Relaxed structures: FeNbSe4

Hydrostatic pressure was applied to FeNbSe4. The atoms and the lattice relaxed at each pressure.

FeNbSe4 (P2/m), at 1 GPa, spin-polarized, relaxed in rev-vdW-DF2 (VASP):
{"group": "P2/m", "cell": {"a": 5.704, "b": 3.418, "c": 6.094, "beta": 91.04}, "sites": [["Fe", "1e", 0.5, 0.5, 0], ["Nb", "1a", 0, 0, 0], ["Se", "2m", 0.3535, 0, 0.7517], ["Se", "2n", 0.1855, 0.5, 0.2709]]}

FeNbSe4 (P2/m), at 2 GPa, spin-polarized, relaxed in rev-vdW-DF2 (VASP):
{"group": "P2/m", "cell": {"a": 5.68, "b": 3.41, "c": 6.007, "beta": 91.09}, "sites": [["Fe", "1e", 0.5, 0.5, 0], ["Nb", "1a", 0, 0, 0], ["Se", "2m", 0.3536, 0, 0.7485], ["Se", "2n", 0.1853, 0.5, 0.2751]]}

FeNbSe4 (P2/m), at 3 GPa, spin-polarized, relaxed in rev-vdW-DF2 (VASP):
{"group": "P2/m", "cell": {"a": 5.659, "b": 3.403, "c": 5.932, "beta": 91.14}, "sites": [["Fe", "1e", 0.5, 0.5, 0], ["Nb", "1a", 0, 0, 0], ["Se", "2m", 0.3536, 0, 0.7458], ["Se", "2n", 0.185, 0.5, 0.2788]]}
